Relaxed structures: TiSnS2Se2

Sheets with different numbers of (100) layers were taken from layered TiSnS2Se2, stacked as in the bulk. Indices refer to the conventional cell of the ordered crystal (Pm). Each sheet stands free in vacuum, and its atoms and in-plane lattice relaxed.

TiSnS2Se2 (Pm), relaxed in PBE+D3(BJ) (VASP):
{"group": "Pm", "cell": {"a": 5.855, "b": 3.543, "c": 6.439, "beta": 90.3}, "sites": [["S", "1a", 0.7495, 0, 0.6752], ["S", "1b", 0.7542, 0.5, 0.1599], ["Se", "1a", 0.2647, 0, 0.3003], ["Se", "1b", 0.2575, 0.5, 0.8579], ["Sn", "1b", 0.0117, 0.5, 0.5092], ["Ti", "1a", 0.9624, 0, 0.9975]]}
